Magnetic moments of Fe2TlSb2 (I4cm)

The starting structure is that of Zn2TlSb2 (I4cm), with Zn replaced by Fe.

VASP relaxed the atoms and the lattice in PBE, with PBE PAW potentials (Fe_pv, Sb, Tl_d), a 520 eV cutoff, Gaussian smearing of 0.1 eV and 5×5×5 k-points along the computed cell's own vectors. The spins are collinear and spin–orbit coupling is left out, so no moment has an orbital part. An atom's moment is the part within a sphere round it, so the atoms' moments needn't add up to the cell's. In a test, such moments on V to Ni lay typically 0.2 to 0.4 μB from measured ordered moments. In a test, a search of spin orders like the one below ended with antiparallel spins for three in four known antiferromagnets, and with parallel ones for seven in eight ferromagnets.

Computing times, on virtual CPUs of a shared server
Method | k-points | Work | Runs | Total CPU time
PBE (VASP) | 5×5×5 | 1 cell of 10 atoms, relaxed | 6 | 80 min
A total includes any relaxation, mostly from another method's geometry, and further runs for band edges, spin states, other properties or references, whose cells and meshes can differ.

The atoms moved far, or the cell changed much in shape, as it relaxed. So its bonds may not be those of the starting structure. The PBE formation energy is against the pure elements, each relaxed by the same method, and has no fitted corrections. In a test on known compounds, such values lay typically 0.05 eV per atom from measured enthalpies, and over 0.18 in one case of ten.

The crystal is tetragonal (I4cm). Its 10-atom cell in fractional coordinates:
a, b, c = 6.559, 6.559, 6.559 Å; α, β, γ = 115.09°, 115.09°, 98.74°
Fe 0.4576 0.7108 0.5
Fe 0.7108 0.2108 0.2532
Fe 0.2108 0.9576 0.5
Fe 0.9576 0.4576 0.7468
Sb 0.8579 0.6931 0.5
Sb 0.3579 0.8579 0.1648
Sb 0.6931 0.1931 0.8352
Sb 0.1931 0.3579 0.5
Tl 0.2777 0.2777 0
Tl 0.7777 0.7777 0

Spin moments in μB, in the same order of atoms:
PBE: 2.19 2.19 2.19 2.19 −0.06 −0.06 −0.06 −0.06 −0.02 −0.02

Net spin moment of the 10-atom cell: PBE gives 8.39 μB
Formation energy: PBE gives 0.265 eV/atom
Volume: PBE gives 21.17 Å³ per atom

In PBE the state given has parallel spins, and no gap or one of under 0.1 eV. Its spins started with sizes of 3 μB on Fe. The crystal was first relaxed from a start with parallel spins, and two other patterns of signs were then tried at that geometry. The first state is the one given. The nearest other had antiparallel spins that cancel, and lay 6 meV per atom of Fe above it. So small a difference leaves the true order open. The relaxation kept the symmetry of the atoms and their starting spins. Any distortions of under 0.02 Å were then averaged out.

As the formation energy is positive, the crystal is unstable against its elements in this method.